Computed properties of IrCo2NiSi4 (Pm)

The starting structure is that of NiSi (Pnma), with 1/2 of the Ni replaced by Co and 1/4 of the Ni replaced by Ir in one ordered arrangement.

Structure relaxed by PBEsol in the program VASP. Relaxed separately: the machine-learned potential MACE-MPA-0 and r2SCAN (our DFT code).

Computing times, on virtual CPUs of a shared Intel Xeon (Granite Rapids) server
Method | k-points | One run
PBEsol (VASP) | 7×11×6 | not given
r2SCAN (our DFT code) | 7×11×6 | 2.3 min on 2 CPUs
MACE-MPA-0 | n/a | under 1 s on 1 CPU
One run is the wall time to compute the 8-atom cell from scratch, at fixed geometry with those k-points, plus any analysis of its bands, orbitals and charges, which differs between methods.

The density of states is a broadened average over interpolated bands, and can be 20% or more from the value at the Fermi level itself. The properties listed below are for a state with no moment on Co or Ni.

Method | Formation energy (eV/atom) | Volume per atom (Å³) | Bulk modulus (GPa) | Density of states at E_F (states/eV per atom)
PBEsol | −0.655 | 12.10 | n/a | 0.41
MACE-MPA-0 | −0.568 | 12.51 | 180 | n/a
r2SCAN | n/a | 12.30 | n/a | 0.29

It has no band gap in PBEsol.

At 0 K, MACE-MPA-0 finds no imaginary vibration in a supercell of 32 atoms.

The crystal is monoclinic (Pm). Its primitive cell in fractional coordinates:
a, b, c = 5.365, 3.018, 5.981 Å; α, β, γ = 90°, 90.72°, 90°
Si 0.804 0.5 0.4301
Si 0.2025 0 0.5519
Si 0.324 0.5 0.074
Si 0.6677 0 0.9404
Co 0.507 0 0.3023
Co 0.4964 0.5 0.6941
Ni 0.0023 0 0.1996
Ir 0.9961 0.5 0.8075